Crystal record: Mg3Zn3S2Se2Te2 (P1)

This crystal was derived from Cd3SSeTe (Cm; itself made from CdS by substitution) by replacing Cd by Zn, then replacing 50% of the Zn by Mg in an ordered pattern.

Structure relaxed by r2SCAN in our DFT code. Also run on that structure: the hybrid HSE06 (VASP). Relaxed separately: PBEsol (our DFT code).

Computing times, on virtual CPUs of a shared AMD EPYC server
Method | k-points | One run
r2SCAN (our DFT code) | 4×4×4 | 2.3 min on 1 CPU
PBEsol (our DFT code) | 4×4×4 | 95 s on 1 CPU
r2SCAN+D3(BJ) (our DFT code) | 4×4×4 | 2.1 min on 1 CPU
rMS-RPBEl (VASP) | 4×4×4 | not given
r2SCANh (VASP) | 3×2×2 | not given
HSE06 (VASP) | 3×2×2 | not given
One run is the wall time to compute the 12-atom cell from scratch, at fixed geometry with those k-points, plus any analysis of its bands, orbitals and charges, which differs between methods.

Spin-orbit coupling is left out of the properties listed below, though the crystal holds Te. The formation energy's elemental references include the S8 molecule.

Property | Method and value
Band gap (eV) | r2SCAN gives 1.84, HSE06 gives 2.23, PBEsol gives 1.20
Formation energy (eV/atom) | r2SCAN gives −1.040, PBEsol gives −0.838
Volume per atom (Å³) | r2SCAN gives 25.27, PBEsol gives 24.88
Mean static permittivity | r2SCAN gives 8.5

In r2SCAN the gap is nearly direct in this ordered cell; the valence edge is mainly Te p.

At 0 K, r2SCAN finds no imaginary vibration at the zone centre. Its r2SCAN energy of mixing from Zn3SSeTe and Mg3SSeTe in the Cm structure is +32 meV/atom.

The crystal is triclinic (P1). Its primitive cell in extended XYZ format, in Å:
12
Lattice="-5.8253 -4.1334 -0.0048 5.8252 -4.1332 0.0037 2.9139 2.0676 6.2984" pbc="T T T"
S 4.453 -2.064 4.166
S -1.401 -2.069 4.075
Se 1.445 -4.198 2.201
Se 1.428 0.065 2.2
Mg -2.682 -2.058 6.187
Mg 3.149 -2.073 6.235
Mg 2.869 -2.063 2.322
Zn 2.894 -6.204 2.293
Zn 5.692 -4.127 4.104
Zn -0.14 -4.138 4.069
Te 1.351 -4.126 6.226
Te -1.575 -2.072 0.003